Relaxed structures: CsLiTa2O6

In CsLiTa2O6, every Cs atom was replaced by Na or Rb. Each began in the structure of CsLiTa2O6, and the atoms and the lattice relaxed within its symmetry.

NaLiTa2O6 (Fm-3m), unstable to distortion according to a learned potential, relaxed in PBE (SIESTA):
{"group": "Fm-3m", "cell": {"a": 7.932}, "sites": [["Li", "4b", 0, 0, 0.5], ["Na", "4a", 0, 0, 0], ["O", "24d", 0, 0.25, 0.25], ["Ta", "8c", 0.25, 0.25, 0.25]]}

RbLiTa2O6 (Fm-3m), unstable to distortion according to a learned potential, relaxed in PBE (SIESTA):
{"group": "Fm-3m", "cell": {"a": 8.027}, "sites": [["Li", "4b", 0, 0, 0.5], ["O", "24d", 0, 0.25, 0.25], ["Rb", "4a", 0, 0, 0], ["Ta", "8c", 0.25, 0.25, 0.25]]}

RbLiTa2O6 (Fm-3m), held on the lattice of CsLiTa2O6, relaxed in PBEsol (VASP):
{"group": "Fm-3m", "cell": {"a": 8.044}, "sites": [["Li", "4b", 0, 0, 0.5], ["O", "24d", 0, 0.25, 0.25], ["Rb", "4a", 0, 0, 0], ["Ta", "8c", 0.25, 0.25, 0.25]]}

RbLiTa2O6 (Fm-3m), held on the lattice of CsLiTa2O6, relaxed in PBE (SIESTA):
{"group": "Fm-3m", "cell": {"a": 8.108}, "sites": [["Li", "4b", 0, 0, 0.5], ["O", "24d", 0, 0.25, 0.25], ["Rb", "4a", 0, 0, 0], ["Ta", "8c", 0.25, 0.25, 0.25]]}
